Relaxed structures: Co2PdFe9

In Co2PdFe9, every Co atom was replaced by Mn or Pt. Each began in the structure of Co2PdFe9, and the atoms and the lattice relaxed within its symmetry.

Pt2PdFe9 (P4/mmm), spin-polarized, relaxed in PBEsol (VASP):
{"group": "P4/mmm", "cell": {"a": 3.672, "c": 11.008}, "sites": [["Fe", "1c", 0.5, 0.5, 0], ["Fe", "2e", 0, 0.5, 0.5], ["Fe", "2h", 0.5, 0.5, 0.3338], ["Fe", "4i", 0, 0.5, 0.1661], ["Pd", "1a", 0, 0, 0], ["Pt", "2g", 0, 0, 0.3329]]}
